Relaxed structures: TiS2

In a sheet of TiS2, one Ti atom in 12 was replaced by V, In or Sb. All runs used one cell of 36 atoms, in which the atoms and the in-plane lattice relaxed.

A sheet of TiS2, relaxed in LDA (GPAW):
36
Lattice="0 11.4858 0 -9.947 -5.7429 0 0 0 15.8587" pbc="T T F"
S -6.631 -3.829 6.507
S -8.289 -0.957 6.507
S -4.974 -0.957 6.507
S -1.658 -0.957 6.507
S -6.631 1.914 6.507
S -3.316 1.914 6.507
S 0 1.914 6.507
S -8.289 4.786 6.507
S -4.973 4.786 6.507
S -1.658 4.786 6.507
S -3.316 7.657 6.507
S 0 7.657 6.507
Ti -8.289 -2.871 7.929
Ti -4.974 -2.871 7.929
Ti -6.631 0 7.929
Ti -3.316 0 7.929
Ti 0 0 7.929
Ti -8.289 2.871 7.929
Ti -4.973 2.871 7.929
Ti -1.658 2.871 7.929
Ti -6.631 5.743 7.929
Ti -3.316 5.743 7.929
Ti 0 5.743 7.929
Ti -1.658 8.614 7.929
S -8.289 -4.786 9.352
S -6.631 -1.914 9.352
S -3.316 -1.914 9.352
S -8.289 0.957 9.352
S -4.973 0.957 9.352
S -1.658 0.957 9.352
S -6.631 3.829 9.352
S -3.316 3.829 9.352
S 0 3.829 9.352
S -4.973 6.7 9.352
S -1.658 6.7 9.352
S 0 9.572 9.352

V substituting for Ti in a sheet of TiS2, 1 in 12, spin-polarized, relaxed in LDA (GPAW):
36
Lattice="0 11.4131 0 -9.884 -5.7065 0 0 0 15.8587" pbc="T T F"
S -6.596 -3.808 6.495
S -8.239 -0.959 6.499
S -4.934 -0.949 6.499
S -1.604 -0.926 6.51
S -6.596 1.908 6.499
S -3.288 1.899 6.495
S 0 1.852 6.51
S -1.645 4.747 6.499
S -8.28 4.78 6.51
S -4.95 4.758 6.499
S -3.288 7.615 6.499
S 0 7.616 6.495
Ti -8.245 -2.868 7.929
Ti -4.942 -2.853 7.929
Ti -6.589 0 7.929
Ti -3.278 0 7.929
V 0 0 7.929
Ti -1.639 2.838 7.929
Ti -8.245 2.868 7.929
Ti -4.942 2.853 7.929
Ti -6.606 5.707 7.929
Ti -3.295 5.707 7.929
Ti 0 5.707 7.929
Ti -1.639 8.575 7.929
S -8.28 -4.78 9.349
S -1.604 0.926 9.349
S 0 9.561 9.349
S -6.596 -1.908 9.36
S -3.288 -1.899 9.364
S -4.934 0.949 9.36
S -8.239 0.96 9.36
S -6.596 3.808 9.364
S -3.288 3.798 9.36
S 0 3.797 9.364
S -4.95 6.655 9.36
S -1.645 6.666 9.36

In substituting for Ti in a sheet of TiS2, 1 in 12, relaxed in LDA (GPAW):
36
Lattice="0 11.5772 0 -10.0262 -5.7886 0 0 0 15.8587" pbc="T T F"
S -1.816 -1.048 6.448
S 0 2.096 6.448
S -8.211 4.74 6.448
S -6.683 -3.859 6.517
S -5.036 -0.975 6.516
S -8.352 -0.94 6.516
S -6.664 1.914 6.516
S -3.343 1.93 6.517
S -4.99 4.814 6.516
S -1.674 4.849 6.516
S -3.362 7.703 6.516
S 0 7.717 6.517
Ti -8.352 -2.889 7.929
Ti -5.013 -2.894 7.929
Ti -6.684 0 7.929
Ti -3.349 0 7.929
In 0 0 7.929
Ti -8.352 2.889 7.929
Ti -5.013 2.894 7.929
Ti -1.674 2.9 7.929
Ti -6.677 5.789 7.929
Ti -3.342 5.789 7.929
Ti 0 5.789 7.929
Ti -1.674 8.677 7.929
S -6.664 -1.914 9.343
S -3.343 -1.93 9.342
S -8.352 0.94 9.343
S -5.036 0.975 9.343
S -6.683 3.859 9.342
S -3.362 3.874 9.343
S 0 3.86 9.342
S -1.674 6.728 9.343
S -4.99 6.763 9.343
S -8.211 -4.74 9.411
S -1.816 1.048 9.411
S 0 9.481 9.411

Sb substituting for Ti in a sheet of TiS2, 1 in 12, relaxed in LDA (GPAW):
36
Lattice="0 11.6307 0 -10.0725 -5.8153 0 0 0 15.8587" pbc="T T F"
S -6.704 -3.871 6.523
S -5.064 -0.982 6.51
S -1.796 -1.037 6.502
S -8.391 -0.939 6.51
S -6.69 1.921 6.51
S -3.368 1.945 6.523
S 0 2.073 6.502
S -8.277 4.779 6.502
S -5.009 4.833 6.51
S -1.681 4.876 6.51
S -3.382 7.736 6.51
S 0 7.741 6.523
Ti -5.036 -2.908 7.929
Ti -8.356 -2.842 7.929
Ti -6.715 0 7.929
Ti -3.433 0 7.929
Sb 0 0 7.929
Ti -8.356 2.842 7.929
Ti -5.036 2.908 7.929
Ti -1.717 2.973 7.929
Ti -6.639 5.815 7.929
Ti -3.357 5.815 7.929
Ti 0 5.815 7.929
Ti -1.717 8.657 7.929
S -6.69 -1.921 9.348
S -3.368 -1.945 9.335
S -8.391 0.939 9.348
S -5.064 0.982 9.348
S -6.704 3.871 9.335
S -3.382 3.894 9.348
S 0 3.889 9.335
S -5.009 6.797 9.348
S -1.681 6.754 9.348
S -8.277 -4.779 9.357
S -1.796 1.037 9.357
S 0 9.557 9.357
